Relaxed structures: Cd2Hg2S3Se

Biaxial strain was applied to Cd2Hg2S3Se in the (010) plane. Positive strain is tensile. Indices refer to the conventional cell of the ordered crystal (Pm). The atoms and the rest of the lattice relaxed, so that the only stress is the imposed one.

Cd2Hg2S3Se (Pm), relaxed in LDA (SIESTA):
{"group": "Pm", "cell": {"a": 5.784, "b": 4.148, "c": 8.209, "beta": 90.02}, "sites": [["Cd", "1a", 0.0023, 0, 0.001], ["Cd", "1b", 0.5033, 0.5, 0.2576], ["Hg", "1a", 0.0175, 0, 0.4741], ["Hg", "1b", 0.4875, 0.5, 0.767], ["S", "1a", 0.7405, 0, 0.2422], ["S", "1b", 0.2409, 0.5, 0.0147], ["S", "1b", 0.2534, 0.5, 0.5035], ["Se", "1a", 0.7547, 0, 0.7398]]}

Cd2Hg2S3Se (Pm), -0.75% biaxial strain in the (010) plane, relaxed in HSE06 (VASP):
{"group": "Pm", "cell": {"a": 5.93, "b": 4.257, "c": 8.379, "beta": 90.02}, "sites": [["Cd", "1a", 0.0089, 0, 0.992], ["Cd", "1b", 0.5082, 0.5, 0.7502], ["Hg", "1a", 0.0068, 0, 0.5083], ["Hg", "1b", 0.4833, 0.5, 0.2492], ["S", "1a", 0.7459, 0, 0.752], ["S", "1b", 0.2468, 0.5, 0.9931], ["S", "1b", 0.2497, 0.5, 0.506], ["Se", "1a", 0.7503, 0, 0.2491]]}

Cd2Hg2S3Se (Pm), -0.75% biaxial strain in the (010) plane, relaxed in PBEsol (GPAW):
{"group": "Pm", "cell": {"a": 5.873, "b": 4.218, "c": 8.308, "beta": 90.03}, "sites": [["Cd", "1a", 0.0088, 0, 0.991], ["Cd", "1b", 0.5084, 0.5, 0.751], ["Hg", "1a", 0.0077, 0, 0.5101], ["Hg", "1b", 0.4824, 0.5, 0.2477], ["S", "1a", 0.7434, 0, 0.7533], ["S", "1b", 0.2445, 0.5, 0.9913], ["S", "1b", 0.2521, 0.5, 0.5072], ["Se", "1a", 0.7527, 0, 0.2484]]}

Cd2Hg2S3Se (Pm), -0.75% biaxial strain in the (010) plane, relaxed in r2SCAN (VASP):
{"group": "Pm", "cell": {"a": 5.924, "b": 4.26, "c": 8.382, "beta": 90.03}, "sites": [["Cd", "1a", 0.0092, 0, 0.9919], ["Cd", "1b", 0.5091, 0.5, 0.7504], ["Hg", "1a", 0.0075, 0, 0.509], ["Hg", "1b", 0.4821, 0.5, 0.2484], ["S", "1a", 0.7448, 0, 0.7528], ["S", "1b", 0.2457, 0.5, 0.9919], ["S", "1b", 0.2507, 0.5, 0.5067], ["Se", "1a", 0.751, 0, 0.2489]]}

Cd2Hg2S3Se (Pm), -0.75% biaxial strain in the (010) plane, relaxed in LDA (SIESTA):
{"group": "Pm", "cell": {"a": 5.738, "b": 4.181, "c": 8.146, "beta": 90.02}, "sites": [["Cd", "1a", 0.0024, 0, 0.999], ["Cd", "1b", 0.5045, 0.5, 0.2592], ["Hg", "1a", 0.0225, 0, 0.4706], ["Hg", "1b", 0.4913, 0.5, 0.771], ["S", "1a", 0.7374, 0, 0.241], ["S", "1b", 0.2371, 0.5, 0.0166], ["S", "1b", 0.252, 0.5, 0.5057], ["Se", "1a", 0.7528, 0, 0.7369]]}

Cd2Hg2S3Se (Pm), -1.5% biaxial strain in the (010) plane, relaxed in HSE06 (VASP):
{"group": "Pm", "cell": {"a": 5.886, "b": 4.289, "c": 8.316, "beta": 90.02}, "sites": [["Cd", "1a", 0.0103, 0, 0.992], ["Cd", "1b", 0.5099, 0.5, 0.7503], ["Hg", "1a", 0.0093, 0, 0.5087], ["Hg", "1b", 0.4851, 0.5, 0.2488], ["S", "1a", 0.7439, 0, 0.752], ["S", "1b", 0.2447, 0.5, 0.9929], ["S", "1b", 0.2481, 0.5, 0.5061], ["Se", "1a", 0.7487, 0, 0.2493]]}

Cd2Hg2S3Se (Pm), -1.5% biaxial strain in the (010) plane, relaxed in PBEsol (GPAW):
{"group": "Pm", "cell": {"a": 5.828, "b": 4.252, "c": 8.245, "beta": 90.03}, "sites": [["Cd", "1a", 0.0104, 0, 0.991], ["Cd", "1b", 0.5102, 0.5, 0.7511], ["Hg", "1a", 0.0102, 0, 0.5105], ["Hg", "1b", 0.4843, 0.5, 0.2473], ["S", "1a", 0.7413, 0, 0.7534], ["S", "1b", 0.2422, 0.5, 0.991], ["S", "1b", 0.2504, 0.5, 0.5072], ["Se", "1a", 0.751, 0, 0.2486]]}

Cd2Hg2S3Se (Pm), -1.5% biaxial strain in the (010) plane, relaxed in r2SCAN (VASP):
{"group": "Pm", "cell": {"a": 5.88, "b": 4.294, "c": 8.318, "beta": 90.03}, "sites": [["Cd", "1a", 0.0105, 0, 0.992], ["Cd", "1b", 0.5108, 0.5, 0.7503], ["Hg", "1a", 0.0105, 0, 0.5098], ["Hg", "1b", 0.4843, 0.5, 0.2476], ["S", "1a", 0.7425, 0, 0.7529], ["S", "1b", 0.2432, 0.5, 0.9915], ["S", "1b", 0.249, 0.5, 0.5065], ["Se", "1a", 0.7493, 0, 0.2494]]}

Cd2Hg2S3Se (Pm), -1.5% biaxial strain in the (010) plane, relaxed in LDA (SIESTA):
{"group": "Pm", "cell": {"a": 5.695, "b": 4.212, "c": 8.085, "beta": 90.02}, "sites": [["Cd", "1a", 0.0027, 0, 0.9964], ["Cd", "1b", 0.5053, 0.5, 0.2617], ["Hg", "1a", 0.0277, 0, 0.466], ["Hg", "1b", 0.4959, 0.5, 0.7757], ["S", "1a", 0.7341, 0, 0.2392], ["S", "1b", 0.2333, 0.5, 0.0188], ["S", "1b", 0.2503, 0.5, 0.5087], ["Se", "1a", 0.7508, 0, 0.7334]]}

Cd2Hg2S3Se (Pm), -2.25% biaxial strain in the (010) plane, relaxed in HSE06 (VASP):
{"group": "Pm", "cell": {"a": 5.841, "b": 4.321, "c": 8.252, "beta": 90.02}, "sites": [["Cd", "1a", 0.0119, 0, 0.992], ["Cd", "1b", 0.5117, 0.5, 0.7503], ["Hg", "1a", 0.0117, 0, 0.509], ["Hg", "1b", 0.487, 0.5, 0.2484], ["S", "1a", 0.7418, 0, 0.7521], ["S", "1b", 0.2425, 0.5, 0.9926], ["S", "1b", 0.2464, 0.5, 0.5061], ["Se", "1a", 0.7469, 0, 0.2495]]}

Cd2Hg2S3Se (Pm), -2.25% biaxial strain in the (010) plane, relaxed in PBEsol (GPAW):
{"group": "Pm", "cell": {"a": 5.784, "b": 4.286, "c": 8.182, "beta": 90.03}, "sites": [["Cd", "1a", 0.012, 0, 0.991], ["Cd", "1b", 0.5121, 0.5, 0.7511], ["Hg", "1a", 0.0129, 0, 0.511], ["Hg", "1b", 0.4864, 0.5, 0.2468], ["S", "1a", 0.7389, 0, 0.7535], ["S", "1b", 0.2399, 0.5, 0.9907], ["S", "1b", 0.2486, 0.5, 0.5072], ["Se", "1a", 0.7492, 0, 0.2488]]}

Cd2Hg2S3Se (Pm), -2.25% biaxial strain in the (010) plane, relaxed in r2SCAN (VASP):
{"group": "Pm", "cell": {"a": 5.835, "b": 4.329, "c": 8.255, "beta": 90.03}, "sites": [["Cd", "1a", 0.012, 0, 0.9921], ["Cd", "1b", 0.5126, 0.5, 0.7503], ["Hg", "1a", 0.0135, 0, 0.5104], ["Hg", "1b", 0.4867, 0.5, 0.2469], ["S", "1a", 0.74, 0, 0.753], ["S", "1b", 0.2406, 0.5, 0.9911], ["S", "1b", 0.2471, 0.5, 0.5064], ["Se", "1a", 0.7475, 0, 0.2498]]}

Cd2Hg2S3Se (Pm), -2.25% biaxial strain in the (010) plane, relaxed in LDA (SIESTA):
{"group": "Pm", "cell": {"a": 5.651, "b": 4.239, "c": 8.023, "beta": 90.02}, "sites": [["Cd", "1a", 0.0026, 0, 0.9929], ["Cd", "1b", 0.5063, 0.5, 0.2647], ["Hg", "1a", 0.0336, 0, 0.461], ["Hg", "1b", 0.5006, 0.5, 0.7813], ["S", "1a", 0.731, 0, 0.2371], ["S", "1b", 0.2291, 0.5, 0.0215], ["S", "1b", 0.2485, 0.5, 0.5123], ["Se", "1a", 0.7483, 0, 0.7291]]}

Cd2Hg2S3Se (Pm), -2.25% biaxial strain in the (010) plane, other dimensions held, relaxed in HSE06 (VASP):
{"group": "Pm", "cell": {"a": 5.841, "b": 4.226, "c": 8.252, "beta": 90.02}, "sites": [["Cd", "1a", 0.0098, 0, 0.9922], ["Cd", "1b", 0.5099, 0.5, 0.7501], ["Hg", "1a", 0.0088, 0, 0.509], ["Hg", "1b", 0.4834, 0.5, 0.2484], ["S", "1a", 0.7444, 0, 0.7522], ["S", "1b", 0.2452, 0.5, 0.9924], ["S", "1b", 0.2489, 0.5, 0.5062], ["Se", "1a", 0.7494, 0, 0.2494]]}

Cd2Hg2S3Se (Pm), -2.25% biaxial strain in the (010) plane, other dimensions held, relaxed in PBEsol (GPAW):
{"group": "Pm", "cell": {"a": 5.784, "b": 4.185, "c": 8.182, "beta": 90.03}, "sites": [["Cd", "1a", 0.0095, 0, 0.9916], ["Cd", "1b", 0.51, 0.5, 0.7506], ["Hg", "1a", 0.0098, 0, 0.5115], ["Hg", "1b", 0.4826, 0.5, 0.2463], ["S", "1a", 0.7417, 0, 0.7539], ["S", "1b", 0.2427, 0.5, 0.9901], ["S", "1b", 0.2516, 0.5, 0.5068], ["Se", "1a", 0.7521, 0, 0.2492]]}

Cd2Hg2S3Se (Pm), -2.25% biaxial strain in the (010) plane, other dimensions held, relaxed in r2SCAN (VASP):
{"group": "Pm", "cell": {"a": 5.835, "b": 4.227, "c": 8.255, "beta": 90.03}, "sites": [["Cd", "1a", 0.0095, 0, 0.9931], ["Cd", "1b", 0.5106, 0.5, 0.7495], ["Hg", "1a", 0.0102, 0, 0.511], ["Hg", "1b", 0.4825, 0.5, 0.2462], ["S", "1a", 0.7432, 0, 0.7535], ["S", "1b", 0.2437, 0.5, 0.9904], ["S", "1b", 0.2501, 0.5, 0.506], ["Se", "1a", 0.7503, 0, 0.2503]]}

Cd2Hg2S3Se (Pm), -2.25% biaxial strain in the (010) plane, other dimensions held, relaxed in LDA (SIESTA):
{"group": "Pm", "cell": {"a": 5.651, "b": 4.148, "c": 8.023, "beta": 90.02}, "sites": [["Cd", "1a", 0.9989, 0, 0.9829], ["Cd", "1b", 0.5047, 0.5, 0.2735], ["Hg", "1a", 0.036, 0, 0.4511], ["Hg", "1b", 0.5013, 0.5, 0.7928], ["S", "1a", 0.733, 0, 0.2309], ["S", "1b", 0.2286, 0.5, 0.0286], ["S", "1b", 0.2499, 0.5, 0.52], ["Se", "1a", 0.7477, 0, 0.7203]]}
